Relaxed structures: CuGe2P3

One point defect at a time was put into CuGe2P3: P vacancy (site 1 of 3); Ge-on-P antisite (site 2 of 3); P vacancy (site 3 of 3). The perfect cell has 36 atoms. Its lattice was held, and the atoms relaxed.

CuGe2P3 (Cc), relaxed in PBEsol:
{"group": "Cc", "cell": {"a": 6.518, "b": 11.312, "c": 6.538, "beta": 109.26}, "sites": [["Cu", "4a", 0.4998, 0.4152, 0.4997], ["Ge", "4a", 0.0028, 0.2474, 0.4933], ["Ge", "4a", 0.4811, 0.0819, 0.4918], ["P", "4a", 0.1073, 0.0764, 0.3612], ["P", "4a", 0.1181, 0.2465, 0.8775], ["P", "4a", 0.1367, 0.4178, 0.3742]]}

A neutral P vacancy (site 1 of 3) in CuGe2P3 (Cc), 36-atom cell, relaxed in r2SCAN:
35
Lattice="-1.1113 -5.6742 -6.1864 -1.1113 5.6742 -6.1864 8.6904 0 -6.1844" pbc="T T T"
Cu 5.249 -1.222 -15.347
P 5.348 -0.831 -13.174
P 5.367 2.821 -13.209
P 2.199 0.953 -13.144
Ge 4.326 -2.767 -12.388
Ge 0.979 -0.928 -12.379
Ge 7.513 -0.876 -12.372
Cu 4.314 1.017 -12.369
P 4.261 0.918 -10.117
P 7.592 2.867 -10.056
P 4.372 4.775 -10.071
P 4.3 -2.762 -10.025
P 1.141 -0.902 -10.023
P 7.642 -0.945 -10.021
P 0.971 2.832 -10
Ge 6.657 -3.057 -9.434
Ge -0.401 0.907 -9.449
Ge 3.131 -4.695 -9.336
Ge 0.046 -2.854 -9.314
Cu 3.259 -0.929 -9.258
Ge 6.418 0.94 -9.313
Ge 3.244 2.826 -9.308
P 0.039 0.94 -7.05
P 3.163 -0.877 -7.015
P -0.063 4.762 -6.992
P -0.052 -2.826 -6.904
P 6.545 0.963 -6.935
P 3.198 2.813 -6.94
Cu -1.1 -4.719 -6.456
Ge 5.33 -0.936 -6.251
Ge 2.2 -2.798 -6.171
Cu 2.145 0.971 -6.189
Ge -1.085 2.834 -6.244
P 2.082 0.873 -3.935
Cu 1.083 -0.957 -3.072

A neutral P vacancy (site 1 of 3) in CuGe2P3 (Cc), 36-atom cell, relaxed in PBEsol:
35
Lattice="-1.1046 -5.6559 -6.1715 -1.1046 5.6559 -6.1715 8.6727 0 -6.1757" pbc="T T T"
Cu 5.261 -1.202 -15.318
P 5.338 -0.803 -13.156
P 5.359 2.805 -13.199
P 2.214 0.953 -13.115
Ge 4.324 -2.75 -12.368
Ge 0.984 -0.922 -12.346
Ge 7.505 -0.861 -12.347
Cu 4.313 1.025 -12.339
P 4.252 0.898 -10.104
P 4.382 4.756 -10.053
P 4.299 -2.746 -10.003
P 7.644 -0.953 -9.996
P 1.151 -0.895 -9.99
P 0.96 2.816 -9.969
P 7.579 2.863 -10.038
Ge -0.435 0.887 -9.454
Ge 6.657 -3.079 -9.443
Ge 3.127 -4.682 -9.324
Ge 0.055 -2.853 -9.289
Ge 6.412 0.932 -9.289
Ge 3.24 2.812 -9.29
Cu 3.261 -0.927 -9.234
P 0.054 0.94 -7.058
P 3.146 -0.856 -7.009
P -0.069 4.767 -6.976
P -0.055 -2.82 -6.877
P 6.552 0.964 -6.91
P 3.189 2.797 -6.924
Cu -1.087 -4.696 -6.37
Ge 2.197 -2.785 -6.154
Ge 5.319 -0.932 -6.247
Cu 2.138 0.974 -6.176
Ge -1.079 2.824 -6.236
P 2.066 0.846 -3.939
Cu 1.085 -0.962 -3.055

A neutral Ge-on-P antisite (site 2 of 3) in CuGe2P3 (Cc), 36-atom cell, relaxed in r2SCAN:
36
Lattice="-1.1113 -5.6742 -6.1864 -1.1113 5.6742 -6.1864 8.6904 0 -6.1844" pbc="T T T"
P 6.407 0.891 -16.262
Cu 5.387 -0.96 -15.461
P 5.321 -0.847 -13.21
P 2.221 0.947 -13.155
P 5.35 2.817 -13.138
Ge 4.346 -2.783 -12.413
Ge 0.961 -0.909 -12.433
Ge 7.479 -0.941 -12.416
Cu 4.319 0.978 -12.368
Cu 7.49 -4.886 -12.295
P 1.116 -0.94 -10.078
P 7.649 -0.899 -10.055
P 4.249 0.894 -10.122
P 7.547 2.886 -10.079
P 4.388 4.753 -10.061
P 4.275 -2.787 -10.044
P 1.035 2.882 -10.037
Ge 3.13 -4.73 -9.331
Ge -0.013 -2.873 -9.332
Ge 6.528 -2.835 -9.318
Cu 3.229 -0.944 -9.294
Ge -0.105 0.936 -9.323
Ge 6.408 0.956 -9.323
Ge 3.272 2.821 -9.307
P -0.09 4.786 -7.06
P 3.168 -0.907 -7.043
P 0.041 0.926 -6.96
P 6.555 0.942 -6.957
Ge -0.131 -2.986 -6.905
P 3.201 2.806 -6.941
Ge -1.081 2.859 -6.257
Ge 2.179 -2.82 -6.219
Ge 5.307 -0.923 -6.242
Cu 2.168 0.944 -6.228
P 2.098 0.889 -3.985
Cu 1.088 -0.941 -3.121

A neutral Ge-on-P antisite (site 2 of 3) in CuGe2P3 (Cc), 36-atom cell, relaxed in PBEsol:
36
Lattice="-1.1046 -5.6559 -6.1715 -1.1046 5.6559 -6.1715 8.6727 0 -6.1757" pbc="T T T"
P 6.393 0.871 -16.225
Cu 5.385 -0.966 -15.422
P 5.307 -0.824 -13.191
P 2.238 0.948 -13.123
P 5.34 2.806 -13.108
Ge 4.345 -2.768 -12.388
Ge 0.965 -0.901 -12.407
Ge 7.466 -0.936 -12.394
Cu 7.474 -4.883 -12.257
Cu 4.321 0.984 -12.336
P 1.132 -0.939 -10.053
P 4.237 0.876 -10.11
P 7.532 2.884 -10.061
P 4.266 -2.772 -10.02
P 7.65 -0.895 -10.036
P 1.035 2.879 -10.012
P 4.397 4.738 -10.039
Ge 3.126 -4.717 -9.31
Ge -0.005 -2.867 -9.311
Ge 6.519 -2.825 -9.302
Cu 3.229 -0.944 -9.272
Ge -0.098 0.93 -9.3
Ge 6.397 0.952 -9.307
Ge 3.273 2.811 -9.287
P -0.092 4.785 -7.057
P 3.151 -0.891 -7.039
Ge -0.139 -2.994 -6.884
P 0.059 0.921 -6.94
P 6.553 0.942 -6.943
P 3.194 2.792 -6.923
Ge 2.174 -2.811 -6.208
Ge 5.292 -0.913 -6.233
Cu 2.171 0.944 -6.215
Ge -1.072 2.852 -6.246
P 2.088 0.872 -3.989
Cu 1.091 -0.941 -3.115

A neutral P vacancy (site 3 of 3) in CuGe2P3 (Cc), 36-atom cell, relaxed in r2SCAN:
35
Lattice="-1.1113 -5.6742 -6.1864 -1.1113 5.6742 -6.1864 8.6904 0 -6.1844" pbc="T T T"
P 6.472 0.905 -16.295
Cu 5.377 -0.92 -15.497
P 5.33 -0.87 -13.228
P 2.138 0.873 -13.132
P 5.324 2.817 -13.149
Ge 4.304 -2.809 -12.466
Cu 7.564 -4.766 -12.371
Ge 7.502 -0.925 -12.432
Cu 4.277 0.963 -12.43
Ge 0.974 -0.979 -12.123
P 4.231 0.9 -10.175
P 4.232 -2.838 -10.081
P 7.631 -0.924 -10.058
P 4.366 4.741 -10.073
P 0.966 2.846 -10.025
P 7.579 2.91 -10.029
Ge 0.107 -2.665 -9.39
Ge 0.018 0.708 -9.39
Ge 6.4 0.964 -9.353
Ge 3.084 -4.77 -9.325
Ge 6.514 -2.87 -9.342
Ge 3.219 2.82 -9.34
Cu 3.506 -0.954 -9.194
P -0.101 -2.897 -6.969
P 3.088 -0.883 -7.019
P 6.561 0.934 -6.982
P 0.005 0.965 -6.996
P 3.167 2.819 -6.965
P -0.008 4.784 -6.993
Ge 5.278 -0.921 -6.263
Ge 2.147 -2.855 -6.215
Cu 2.119 0.974 -6.18
Ge -1.107 2.892 -6.229
P 2.039 0.916 -3.923
Cu 1.06 -0.953 -3.081

A neutral P vacancy (site 3 of 3) in CuGe2P3 (Cc), 36-atom cell, relaxed in PBEsol:
35
Lattice="-1.1046 -5.6559 -6.1715 -1.1046 5.6559 -6.1715 8.6727 0 -6.1757" pbc="T T T"
P 6.466 0.877 -16.273
Cu 5.375 -0.924 -15.462
P 5.317 -0.851 -13.209
P 2.144 0.865 -13.094
P 5.313 2.8 -13.12
Cu 7.555 -4.748 -12.352
Ge 4.298 -2.799 -12.44
Ge 7.5 -0.923 -12.411
Cu 4.271 0.964 -12.401
Ge 0.975 -0.963 -12.037
P 4.213 0.882 -10.161
P 4.222 -2.831 -10.056
P 7.636 -0.925 -10.036
P 0.953 2.837 -9.995
P 7.578 2.908 -10.007
P 4.374 4.722 -10.05
Ge 0.149 -2.6 -9.394
Ge 0.049 0.663 -9.395
Ge 3.072 -4.766 -9.305
Ge 6.508 -2.87 -9.329
Ge 6.392 0.959 -9.339
Ge 3.211 2.811 -9.317
Cu 3.488 -0.958 -9.177
P -0.103 -2.898 -6.97
P 3.067 -0.86 -7.012
P 6.564 0.932 -6.969
P 0.025 0.961 -6.994
P 0.001 4.784 -6.977
P 3.146 2.817 -6.936
Ge 5.265 -0.914 -6.256
Ge 2.14 -2.842 -6.2
Cu 2.116 0.979 -6.16
Ge -1.097 2.885 -6.214
P 2.012 0.908 -3.919
Cu 1.066 -0.951 -3.062
